K2NaInBr4 (P2/m)

The starting structure is a calculated one from the Alexandria database (agm004775876).

How was it computed?
Our DFT code relaxed the cell in HSE06, with our DFT code's soft PAW datasets, plane waves to 420 eV, Gaussian smearing of 0.02 eV, and energies, forces and stresses corrected to twice the k-points along each axis by r2SCAN's change. That geometry also served for r2SCAN+SOC (our DFT code). A copy was also relaxed with r2SCAN (our DFT code) and the machine-learned potential SevenNet-l3i5.

Computing times, on virtual CPUs of a shared Intel Xeon server
Method | k-points | One run
HSE06 (our DFT code) | 2×4×2 | 2.4 min on 1 CPU
r2SCAN (our DFT code) | 4×6×3 | 1.9 min on 1 CPU
r2SCAN+SOC (our DFT code) | 4×6×3 | 2.1 min on 2 CPUs
TASK (GPAW) | 4×6×3 | not given
TPSSh (VASP) | 2×3×2 | not given
SevenNet-l3i5 | n/a | under 1 s on 1 CPU
One run is the wall time to compute the 8-atom cell from scratch, at fixed geometry with those k-points, plus any analysis of its bands, orbitals and charges, which differs between methods. Semilocal runs correct the energies, forces and stresses of HSE06 (our DFT code) for a coarse k-mesh, and a single run's time leaves them out.

The formation energy's elemental references include the Br2 molecule. The HSE06 k-mesh is coarse, which can put its gap about 0.05 eV off.

What does the calculation predict?
Property | Method and value
Band gap (eV) | HSE06 gives 3.74, r2SCAN gives 3.25, r2SCAN+SOC gives 3.27
Formation energy (eV/atom) | HSE06 gives −1.567, r2SCAN gives −1.692, SevenNet-l3i5 gives −1.510
Volume per atom (Å³) | HSE06 gives 34.93, r2SCAN gives 34.04, SevenNet-l3i5 gives 35.72
Bulk modulus (GPa) | SevenNet-l3i5 gives 16
Harmonic-mean electron mass (m_e) | r2SCAN gives 0.600
Shear modulus (GPa) | SevenNet-l3i5 gives 6

In HSE06 the gap is indirect. TASK in the program GPAW disagrees on the band gap, giving 4.68 eV.

What is known of its stability?
At 0 K, HSE06 finds no imaginary vibration at the zone centre.

Where are the atoms?
The crystal is monoclinic, P2/m (No. 10), with a = 7.955 Å, b = 4.616 Å, c = 8.063 Å, β = 109.3°. Its sites are Na 1e (1/2, 1/2, 0); K 1a (0, 0, 0), 1f (0, 1/2, 1/2); Br 2m (0.735, 0, 0.232), 2n (0.258, 1/2, 0.236); In 1g (1/2, 0, 1/2). K has 6 Br at 3.25 to 3.41 Å; Na has 6 Br at 3.12 to 3.16 Å; In has 6 Br at 3.29 to 3.30 Å.